Relaxed structures: ZrO2

Biaxial strain was applied to ZrO2 in the (001) plane. Positive strain is tensile. The atoms and the rest of the lattice relaxed, so that the only stress is the imposed one.

ZrO2 (P42/nmc), -0.5% biaxial strain in the (001) plane, relaxed in PBEsol (VASP):
{"group": "P4_2/nmc", "origin": 2, "cell": {"a": 3.569, "c": 5.188}, "sites": [["O", "4d", 0.25, 0.25, 0.047], ["Zr", "2b", 0.25, 0.75, 0.75]]}

ZrO2 (P42/nmc), -1% biaxial strain in the (001) plane, relaxed in PBEsol (VASP):
{"group": "P4_2/nmc", "origin": 2, "cell": {"a": 3.551, "c": 5.2}, "sites": [["O", "4d", 0.25, 0.25, 0.0464], ["Zr", "2b", 0.25, 0.75, 0.75]]}

ZrO2 (P42/nmc), -1.5% biaxial strain in the (001) plane, relaxed in PBEsol (VASP):
{"group": "P4_2/nmc", "origin": 2, "cell": {"a": 3.533, "c": 5.212}, "sites": [["O", "4d", 0.25, 0.25, 0.0458], ["Zr", "2b", 0.25, 0.75, 0.75]]}

ZrO2 (P42/nmc), -1.5% biaxial strain in the (001) plane, other dimensions held, relaxed in PBEsol (VASP):
{"group": "P4_2/nmc", "origin": 2, "cell": {"a": 3.533, "c": 5.176}, "sites": [["O", "4d", 0.25, 0.25, 0.0434], ["Zr", "2b", 0.25, 0.75, 0.75]]}
